Crystal record: NaLiMn2S4 (Pmm2)

The starting structure is that of NaMnO2 (Pmmn), with half of the Na replaced by Li and O replaced by S in one ordered arrangement.

Method
We optimised the atoms and lattice with plane-wave PBE in GPAW, keeping the symmetry. We then ran r2SCAN (VASP) on the result. For comparison we relaxed it with the machine-learned potential SevenNet-l3i5 and PBEsol (Quantum ESPRESSO).

Computing times, on virtual CPUs of a shared server
Method | k-points | One run
PBE (GPAW) | 11×7×5 | 2.4 min on 4 CPUs
r2SCAN (VASP) | 11×7×5 | not given
SevenNet-l3i5 | n/a | under 1 s on 1 CPU
One run is the wall time to compute the 8-atom cell from scratch, at fixed geometry with those k-points, plus any analysis of its bands, orbitals and charges, which differs between methods.

The density of states is a broadened average over interpolated bands, and can be 20% or more from the value at the Fermi level itself. The orbitals' densities at the program's own Fermi level add up to more than the PBE density of states. Two such values in three are over 10% too low, and some by half. The formation energy's elemental references include antiferromagnetic fcc Mn and the S8 molecule. Bulk NaLiMn2S4 was computed with parallel spins. At its relaxed geometry under PBE, one antiparallel start ends about 105 meV per magnetic atom lower, so the moment, gap and stability given are not the ground state's.

Properties
Property | Method and value
Formation energy (eV/atom) | PBE gives −0.815, SevenNet-l3i5 gives −0.810, PBEsol gives −0.835
Bulk modulus (GPa) | SevenNet-l3i5 gives 43
Density of states within 0.4 eV of E_F (states/eV per atom) | PBE gives 0.39, r2SCAN gives 0.30, PBEsol gives 0.45

Stability
At 0 K, SevenNet-l3i5 finds no imaginary vibration in a supercell of 32 atoms.

Structure
data_NaLiMn2S4
_symmetry_space_group_name_H-M 'Pmm2'
_symmetry_Int_Tables_number 25
_cell_length_a 3.479
_cell_length_b 5.295
_cell_length_c 7.651
_cell_angle_alpha 90
_cell_angle_beta 90
_cell_angle_gamma 90
loop_
_atom_site_label
_atom_site_fract_x
_atom_site_fract_y
_atom_site_fract_z
Li1 0.5 0.5 0.8755
Na1 0 0 0.1179
S1 0.5 0 0.4152
S2 0 0.5 0.5998
S3 0.5 0 0.8331
S4 0 0.5 0.1574
Mn1 0 0 0.6268
Mn2 0.5 0.5 0.3742